Relaxed structures: Ba2TiTaO6

Biaxial strain was applied to Ba2TiTaO6 in the (100) plane. Positive strain is tensile. The atoms and the rest of the lattice relaxed, so that the only stress is the imposed one.

Ba2TiTaO6 (P4/mmm), -2.4% biaxial strain in the (100) plane, relaxed in PBEsol (VASP):
{"group": "Pmmm", "cell": {"a": 3.941, "b": 4.097, "c": 7.899}, "sites": [["Ba", "2t", 0.5, 0.5, 0.2375], ["O", "1b", 0.5, 0, 0], ["O", "1d", 0.5, 0, 0.5], ["O", "1e", 0, 0.5, 0], ["O", "1g", 0, 0.5, 0.5], ["O", "2q", 0, 0, 0.2501], ["Ta", "1c", 0, 0, 0.5], ["Ti", "1a", 0, 0, 0]]}

Ba2TiTaO6 (P4/mmm), -1.2% biaxial strain in the (100) plane, relaxed in PBEsol (VASP):
{"group": "Pmmm", "cell": {"a": 3.989, "b": 4.066, "c": 7.996}, "sites": [["Ba", "2t", 0.5, 0.5, 0.2371], ["O", "1b", 0.5, 0, 0], ["O", "1d", 0.5, 0, 0.5], ["O", "1e", 0, 0.5, 0], ["O", "1g", 0, 0.5, 0.5], ["O", "2q", 0, 0, 0.2511], ["Ta", "1c", 0, 0, 0.5], ["Ti", "1a", 0, 0, 0]]}

Ba2TiTaO6 (P4/mmm), +1.2% biaxial strain in the (100) plane, relaxed in PBEsol (VASP):
{"group": "Pmmm", "cell": {"a": 4.011, "b": 4.086, "c": 8.19}, "sites": [["Ba", "2t", 0.5, 0.5, 0.2366], ["O", "1b", 0.5, 0, 0], ["O", "1d", 0.5, 0, 0.5], ["O", "1e", 0, 0.5, 0], ["O", "1g", 0, 0.5, 0.5], ["O", "2q", 0, 0, 0.2535], ["Ta", "1c", 0, 0, 0.5], ["Ti", "1a", 0, 0, 0]]}

Ba2TiTaO6 (P4/mmm), +2.4% biaxial strain in the (100) plane, relaxed in PBEsol (VASP):
{"group": "Pmmm", "cell": {"a": 3.987, "b": 4.135, "c": 8.287}, "sites": [["Ba", "2t", 0.5, 0.5, 0.2364], ["O", "1b", 0.5, 0, 0], ["O", "1d", 0.5, 0, 0.5], ["O", "1e", 0, 0.5, 0], ["O", "1g", 0, 0.5, 0.5], ["O", "2q", 0, 0, 0.255], ["Ta", "1c", 0, 0, 0.5], ["Ti", "1a", 0, 0, 0]]}

Ba2TiTaO6 (P4/mmm), +2.4% biaxial strain in the (100) plane, other dimensions held, relaxed in PBEsol (VASP):
{"group": "Pmmm", "cell": {"a": 4.038, "b": 4.135, "c": 8.287}, "sites": [["Ba", "2t", 0.5, 0.5, 0.2363], ["O", "1b", 0.5, 0, 0], ["O", "1d", 0.5, 0, 0.5], ["O", "1e", 0, 0.5, 0], ["O", "1g", 0, 0.5, 0.5], ["O", "2q", 0, 0, 0.2552], ["Ta", "1c", 0, 0, 0.5], ["Ti", "1a", 0, 0, 0]]}
